Relaxed structures: LaInO3

In LaInO3, a fraction x of the In atoms was replaced by Ga. Every composition used one cell of 20 atoms with 4 of these sites, and the atoms and the lattice relaxed.

La4In3GaO12 (P-1), relaxed in PBEsol (VASP):
{"group": "P-1", "cell": {"a": 5.645, "b": 5.856, "c": 8.128, "alpha": 90.34, "beta": 90.14, "gamma": 90.08}, "sites": [["Ga", "1a", 0, 0, 0], ["In", "1b", 0, 0, 0.5], ["In", "1e", 0.5, 0.5, 0], ["In", "1h", 0.5, 0.5, 0.5], ["La", "2i", 0.0156, 0.4427, 0.2436], ["La", "2i", 0.484, 0.9481, 0.243], ["O", "2i", 0.1063, 0.9618, 0.7632], ["O", "2i", 0.1919, 0.7131, 0.0549], ["O", "2i", 0.1927, 0.6964, 0.44], ["O", "2i", 0.2863, 0.1934, 0.0527], ["O", "2i", 0.3051, 0.1965, 0.436], ["O", "2i", 0.3901, 0.4584, 0.7517]]}

La4In3GaO12 (P-1), relaxed in r2SCAN (VASP):
{"group": "P-1", "cell": {"a": 5.681, "b": 5.86, "c": 8.163, "alpha": 90.32, "beta": 90.14, "gamma": 90.05}, "sites": [["Ga", "1a", 0, 0, 0], ["In", "1b", 0, 0, 0.5], ["In", "1e", 0.5, 0.5, 0], ["In", "1h", 0.5, 0.5, 0.5], ["La", "2i", 0.0138, 0.4466, 0.244], ["La", "2i", 0.4861, 0.9518, 0.2432], ["O", "2i", 0.1025, 0.964, 0.7632], ["O", "2i", 0.1929, 0.6963, 0.4429], ["O", "2i", 0.1937, 0.7149, 0.0533], ["O", "2i", 0.2844, 0.1951, 0.0515], ["O", "2i", 0.3049, 0.1962, 0.4391], ["O", "2i", 0.3943, 0.4612, 0.7518]]}

La2InGaO6 (P21/c), relaxed in PBEsol (VASP):
{"group": "P2_1/c", "cell": {"a": 5.601, "b": 5.746, "c": 9.736, "beta": 124.73}, "sites": [["Ga", "2a", 0, 0, 0], ["In", "2d", 0.5, 0, 0.5], ["La", "4e", 0.2363, 0.5491, 0.2497], ["O", "4e", 0.1389, 0.7136, 0.9458], ["O", "4e", 0.2353, 0.1948, 0.9494], ["O", "4e", 0.3371, 0.5314, 0.7394]]}

La2InGaO6 (P21/c), relaxed in r2SCAN (VASP):
{"group": "P2_1/c", "cell": {"a": 5.632, "b": 5.749, "c": 9.784, "beta": 124.78}, "sites": [["Ga", "2a", 0, 0, 0], ["In", "2d", 0.5, 0, 0.5], ["La", "4e", 0.2381, 0.5449, 0.2497], ["O", "4e", 0.1429, 0.715, 0.9482], ["O", "4e", 0.2354, 0.1963, 0.9512], ["O", "4e", 0.3334, 0.5287, 0.7396]]}

LaGaO3 (Pnma), relaxed in HSE06 (VASP):
{"group": "Pnma", "cell": {"a": 5.513, "b": 7.791, "c": 5.504}, "sites": [["Ga", "4a", 0, 0, 0], ["La", "4c", 0.029, 0.25, 0.4931], ["O", "4c", 0.0127, 0.75, 0.0729], ["O", "8d", 0.2197, 0.5392, 0.7205]]}
